Computed properties of Cu2ZnTiS4 (Pmn21)

Cu2ZnTiS4 was built from Cu2ZnSnS4 (I-42m) by replacing Sn by Ti, then relaxing it anew from a structure of space group Pmn21.

Method
We optimised the atoms and lattice with plane-wave PBEsol, keeping the symmetry. We then ran the hybrid PBE0 on the result. For comparison we relaxed it with the machine-learned potential MACE-MPA-0 and r2SCAN.

Computing times, on virtual CPUs of a shared Intel Xeon (Granite Rapids) server
Method | k-points | One run
PBEsol | 4×4×4 | 3.4 min on 1 CPU
r2SCAN | 4×4×4 | 2 min on 2 CPUs
PBE0 | 2×2×2 | 5 min on 2 CPUs
MACE-MPA-0 | n/a | under 1 s on 1 CPU
One run is the wall time to compute the 16-atom cell from scratch, at fixed geometry with those k-points, plus any analysis of its bands, orbitals and charges, which differs between methods.

The formation energy's elemental references include the S8 molecule.

Structure
Orthorhombic, Pmn21 (No. 31), with a = 7.457 Å, b = 6.402 Å, c = 6.166 Å
S 4b (0.251, 0.342, 0.128), 2a (0, 0.826, 0.133), 2a (0, 0.166, 0.624)
Cu 4b (0.249, 0.327, 0.494)
Zn 2a (0, 0.166, 0.001)
Ti 2a (0, 0.830, 0.503)

Ti has 4 S at 2.28 to 2.29 Å; Zn has 4 S at 2.32 to 2.33 Å; Cu has 4 S at 2.26 to 2.28 Å.

Stability
At 0 K, PBEsol finds no imaginary vibration at the zone centre. In PBEsol another structure, of space group I-4, lies 4 meV/atom lower.

Properties
Property | Method and value
Band gap (eV) | PBEsol gives 0.87, PBE0 gives 2.59, r2SCAN gives 1.05
Formation energy (eV/atom) | PBEsol gives −0.771, MACE-MPA-0 gives −0.746, r2SCAN gives −0.921
Volume per atom (Å³) | PBEsol gives 18.40, MACE-MPA-0 gives 19.56, r2SCAN gives 18.89
Bulk modulus (GPa) | MACE-MPA-0 gives 69
Harmonic-mean electron mass (m_e) | r2SCAN gives 1.836
Harmonic-mean hole mass (m_e) | r2SCAN gives 0.94

In PBEsol the gap is nearly direct; the valence edge is mainly S p and Cu d; the conduction edge is mainly Ti d.